Relaxed structures: Ga4AlPSb4

Films of Ga4AlPSb4 with (100) faces were cut to different thicknesses. Each has the bulk's composition, and bare surfaces. Indices refer to the conventional cell of the ordered crystal (Imm2). On the tetragonal axes of the simpler crystal in which Al and Ga aren't told apart, (100) is of the type {100}. The in-plane lattice was held at the bulk's, and all atoms relaxed.

The (100) surface of Ga4AlPSb4 (Imm2), 4.2 Å film, relaxed in r2SCAN:
20
Lattice="29.9108 0 0 0 4.2521 0 0 0 15.1189" pbc="T T F"
Sb 7.395 0 5.872
Sb 1.847 0 6.015
Sb 13.958 0 6.135
Sb 19.661 0 6.091
Al 8.637 2.126 6.767
Ga 2.864 2.126 7.184
Ga 11.615 0 7.258
P 25.599 0 7.267
Ga 20.67 2.126 7.268
Ga 14.876 2.126 7.354
Ga 29.832 0 7.765
Ga 5.714 0 7.851
Ga 17.819 0 7.934
P 10.643 2.126 7.852
Ga 26.57 2.126 7.861
Al 23.592 0 8.352
Sb 4.706 2.126 9.028
Sb 28.913 2.126 8.984
Sb 16.802 2.126 9.104
Sb 22.35 2.126 9.247

The (100) surface of Ga4AlPSb4 (Imm2), 4.2 Å film, relaxed in PBEsol:
20
Lattice="29.7624 0 0 0 4.2425 0 0 0 15.1189" pbc="T T F"
Sb 7.442 0 5.859
Sb 19.719 0 6.023
Sb 1.95 0 6.127
Sb 13.711 0 6.329
P 25.344 0 6.903
Al 8.581 2.121 6.91
Ga 2.927 2.121 7.324
Ga 20.658 2.121 7.266
Ga 14.734 2.121 7.454
Ga 11.424 0 7.567
Ga 26.305 2.121 7.552
Ga 29.615 0 7.665
Ga 17.809 0 7.795
Ga 5.777 0 7.853
Al 23.462 0 8.209
P 10.463 2.121 8.216
Sb 28.592 2.121 8.79
Sb 16.831 2.121 8.992
Sb 4.838 2.121 9.096
Sb 22.323 2.121 9.26

The (100) surface of Ga4AlPSb4 (Imm2), 6.4 Å film, relaxed in r2SCAN:
30
Lattice="29.9108 0 0 0 4.2521 0 0 0 17.2377" pbc="T T F"
Sb 1.498 0 6.194
Sb 7.691 0 6.184
Sb 13.182 0 6.191
Sb 19.354 0 6.191
P 25.417 0 6.499
Ga 2.859 2.126 6.887
Ga 14.539 2.126 6.887
Ga 20.714 2.126 6.878
Ga 26.518 2.126 6.943
Al 9.007 2.126 6.968
Ga 0.303 0 8.619
Ga 6.49 0 8.619
Ga 11.994 0 8.619
Ga 18.167 0 8.619
Al 24.327 0 8.619
Sb 4.861 2.126 8.619
P 10.684 2.126 8.619
Sb 16.543 2.126 8.619
Sb 22.705 2.126 8.619
Sb 28.597 2.126 8.619
Al 9.007 2.126 10.27
Ga 26.518 2.126 10.295
Ga 2.859 2.126 10.351
Ga 14.539 2.126 10.35
Ga 20.714 2.126 10.359
P 25.417 0 10.738
Sb 1.498 0 11.044
Sb 13.182 0 11.046
Sb 19.354 0 11.047
Sb 7.691 0 11.054

The (100) surface of Ga4AlPSb4 (Imm2), 6.4 Å film, relaxed in PBEsol:
30
Lattice="29.7624 0 0 0 4.2425 0 0 0 17.2377" pbc="T T F"
Sb 1.483 0 6.194
Sb 7.642 0 6.175
Sb 13.097 0 6.19
Sb 19.242 0 6.192
P 25.286 0 6.488
Ga 2.843 2.121 6.911
Ga 14.448 2.121 6.914
Ga 20.593 2.121 6.912
Al 8.959 2.121 6.991
Ga 26.37 2.121 6.97
Ga 0.33 0 8.619
Ga 6.514 0 8.619
Ga 11.957 0 8.619
Ga 18.101 0 8.619
Al 24.24 0 8.619
Sb 4.856 2.121 8.619
P 10.654 2.121 8.619
Sb 16.467 2.121 8.619
Sb 22.606 2.121 8.619
Sb 28.464 2.121 8.619
Al 8.959 2.121 10.247
Ga 2.843 2.121 10.326
Ga 14.448 2.121 10.324
Ga 20.593 2.121 10.326
Ga 26.37 2.121 10.268
P 25.286 0 10.75
Sb 1.483 0 11.043
Sb 13.097 0 11.048
Sb 19.242 0 11.046
Sb 7.642 0 11.063

The (100) surface of Ga4AlPSb4 (Imm2), 8.5 Å film, relaxed in r2SCAN:
40
Lattice="29.9108 0 0 0 4.2521 0 0 0 19.3566" pbc="T T F"
Sb 1.643 0 5.925
Sb 19.183 0 6.147
P 25.343 0 6.17
Sb 7.911 0 6.407
Sb 13.065 0 6.559
Ga 26.412 2.126 6.654
Ga 2.876 2.126 6.832
Ga 20.532 2.126 6.861
Ga 14.406 2.126 7.292
Al 9.053 2.126 7.451
Ga 0.176 0 8.159
Al 24.207 0 8.231
Sb 28.51 2.126 8.231
Sb 22.621 2.126 8.436
Ga 6.341 0 8.568
Ga 18.056 0 8.574
Sb 4.755 2.126 8.66
Sb 16.495 2.126 8.875
Ga 11.924 0 8.98
P 10.644 2.126 9.164
P 25.6 0 10.193
Ga 26.879 2.126 10.376
Sb 1.539 0 10.481
Sb 19.71 0 10.697
Ga 3.101 2.126 10.783
Ga 21.296 2.126 10.788
Sb 7.665 0 10.921
Sb 13.555 0 11.125
Al 9.251 2.126 11.125
Ga 15.132 2.126 11.198
Al 24.008 0 11.906
Ga 29.361 0 12.064
Ga 5.577 0 12.496
Ga 17.831 0 12.525
Ga 11.457 0 12.703
Sb 28.02 2.126 12.798
Sb 22.867 2.126 12.949
Sb 4.227 2.126 13.21
P 10.388 2.126 13.186
Sb 16.598 2.126 13.432

The (100) surface of Ga4AlPSb4 (Imm2), 8.5 Å film, relaxed in PBEsol:
40
Lattice="29.7624 0 0 0 4.2425 0 0 0 19.3566" pbc="T T F"
Sb 1.739 0 5.827
P 25.175 0 6.019
Sb 18.955 0 6.203
Sb 7.988 0 6.484
Ga 26.238 2.121 6.529
Sb 12.935 0 6.732
Ga 2.934 2.121 6.795
Ga 20.322 2.121 6.893
Ga 14.282 2.121 7.464
Al 9.074 2.121 7.601
Ga 0.198 0 7.996
Sb 28.386 2.121 8.041
Al 24.059 0 8.091
Sb 22.484 2.121 8.362
Ga 6.372 0 8.6
Sb 4.784 2.121 8.648
Ga 17.935 0 8.667
Sb 16.387 2.121 9.019
Ga 11.879 0 9.181
P 10.618 2.121 9.357
P 25.499 0 9.999
Ga 26.761 2.121 10.176
Sb 1.506 0 10.337
Sb 19.665 0 10.709
Ga 3.054 2.121 10.69
Ga 21.254 2.121 10.757
Sb 7.603 0 10.995
Sb 13.504 0 11.316
Al 9.178 2.121 11.266
Ga 15.079 2.121 11.36
Al 23.955 0 11.756
Ga 29.163 0 11.893
Ga 5.441 0 12.464
Ga 17.815 0 12.562
Sb 27.816 2.121 12.624
Ga 11.357 0 12.828
Sb 22.869 2.121 12.873
Sb 4.074 2.121 13.153
P 10.294 2.121 13.338
Sb 16.62 2.121 13.53
